Relaxed structures: CdS

Shear strain was applied to CdS between [0001] and [11-20]. The strain is the decrease of the right angle between them, in hundredths of a radian. Only the atoms relaxed in the strained cells.

CdS (P63mc), relaxed in MS-B86bl (VASP):
{"group": "P6_3mc", "cell": {"a": 4.196, "c": 6.835}, "sites": [["Cd", "2b", "1/3", "2/3", 0.9995], ["S", "2b", "1/3", "2/3", 0.3755]]}

CdS (P63mc), +1.5% shear strain between [0001] and [11-20], relaxed in HSE06 (VASP):
{"group": "Cc", "cell": {"a": 4.173, "b": 7.227, "c": 6.78, "beta": 90.86}, "sites": [["Cd", "4a", 0.4987, 0.1667, 0.501], ["S", "4a", 0.0013, 0.3333, 0.624]]}

CdS (P63mc), +1.5% shear strain between [0001] and [11-20], relaxed in PBEsol (VASP):
{"group": "Cc", "cell": {"a": 4.13, "b": 7.153, "c": 6.721, "beta": 90.86}, "sites": [["Cd", "4a", 0.4986, 0.1667, 0.5007], ["S", "4a", 0.0014, 0.3334, 0.6243]]}

CdS (P63mc), +1.5% shear strain between [0001] and [11-20], relaxed in r2SCAN (VASP):
{"group": "Cc", "cell": {"a": 4.168, "b": 7.219, "c": 6.774, "beta": 90.86}, "sites": [["Cd", "4a", 0.4986, 0.1667, 0.5009], ["S", "4a", 0.0014, 0.3334, 0.6241]]}

CdS (P63mc), +1.5% shear strain between [0001] and [11-20], relaxed in MS-B86bl (VASP):
{"group": "Cc", "cell": {"a": 4.196, "b": 7.268, "c": 6.835, "beta": 90.86}, "sites": [["Cd", "4a", 0.4986, 0.1669, 0.5005], ["S", "4a", 0.0014, 0.3335, 0.6245]]}

CdS (P63mc), +1.5% shear strain between [0001] and [11-20], relaxed in LDA (SIESTA):
{"group": "Cc", "cell": {"a": 4.088, "b": 7.081, "c": 6.653, "beta": 90.86}, "sites": [["Cd", "4a", 0.4986, 0.1667, 0.5006], ["S", "4a", 0.0014, 0.3334, 0.6244]]}

CdS (P63mc), +3% shear strain between [0001] and [11-20], relaxed in HSE06 (VASP):
{"group": "Cc", "cell": {"a": 4.173, "b": 7.227, "c": 6.781, "beta": 91.72}, "sites": [["Cd", "4a", 0.4974, 0.1667, 0.5009], ["S", "4a", 0.0026, 0.3334, 0.6241]]}

CdS (P63mc), +3% shear strain between [0001] and [11-20], relaxed in PBEsol (VASP):
{"group": "Cc", "cell": {"a": 4.13, "b": 7.153, "c": 6.722, "beta": 91.72}, "sites": [["Cd", "4a", 0.4972, 0.1668, 0.5007], ["S", "4a", 0.0028, 0.3335, 0.6243]]}

CdS (P63mc), +3% shear strain between [0001] and [11-20], relaxed in r2SCAN (VASP):
{"group": "Cc", "cell": {"a": 4.168, "b": 7.219, "c": 6.775, "beta": 91.72}, "sites": [["Cd", "4a", 0.4972, 0.1669, 0.5009], ["S", "4a", 0.0028, 0.3335, 0.6241]]}

CdS (P63mc), +3% shear strain between [0001] and [11-20], relaxed in MS-B86bl (VASP):
{"group": "Cc", "cell": {"a": 4.197, "b": 7.268, "c": 6.835, "beta": 91.72}, "sites": [["Cd", "4a", 0.4973, 0.1673, 0.5004], ["S", "4a", 0.0027, 0.3339, 0.6246]]}

CdS (P63mc), +3% shear strain between [0001] and [11-20], relaxed in LDA (SIESTA):
{"group": "Cc", "cell": {"a": 4.089, "b": 7.081, "c": 6.654, "beta": 91.72}, "sites": [["Cd", "4a", 0.4971, 0.1669, 0.5006], ["S", "4a", 0.0029, 0.3336, 0.6244]]}

CdS (P63mc), +4.5% shear strain between [0001] and [11-20], relaxed in HSE06 (VASP):
{"group": "Cc", "cell": {"a": 4.174, "b": 7.227, "c": 6.782, "beta": 92.58}, "sites": [["Cd", "4a", 0.496, 0.1667, 0.5009], ["S", "4a", 0.004, 0.3335, 0.6241]]}

CdS (P63mc), +4.5% shear strain between [0001] and [11-20], relaxed in PBEsol (VASP):
{"group": "Cc", "cell": {"a": 4.131, "b": 7.153, "c": 6.723, "beta": 92.58}, "sites": [["Cd", "4a", 0.4959, 0.1669, 0.5007], ["S", "4a", 0.0041, 0.3336, 0.6243]]}

CdS (P63mc), +4.5% shear strain between [0001] and [11-20], relaxed in r2SCAN (VASP):
{"group": "Cc", "cell": {"a": 4.169, "b": 7.219, "c": 6.776, "beta": 92.58}, "sites": [["Cd", "4a", 0.4958, 0.1671, 0.5008], ["S", "4a", 0.0042, 0.3338, 0.6242]]}

CdS (P63mc), +4.5% shear strain between [0001] and [11-20], relaxed in MS-B86bl (VASP):
{"group": "Cc", "cell": {"a": 4.197, "b": 7.268, "c": 6.836, "beta": 92.58}, "sites": [["Cd", "4a", 0.4959, 0.1678, 0.5004], ["S", "4a", 0.0041, 0.3344, 0.6246]]}

CdS (P63mc), +4.5% shear strain between [0001] and [11-20], relaxed in LDA (SIESTA):
{"group": "Cc", "cell": {"a": 4.089, "b": 7.081, "c": 6.655, "beta": 92.58}, "sites": [["Cd", "4a", 0.4957, 0.1672, 0.5006], ["S", "4a", 0.0043, 0.3339, 0.6244]]}
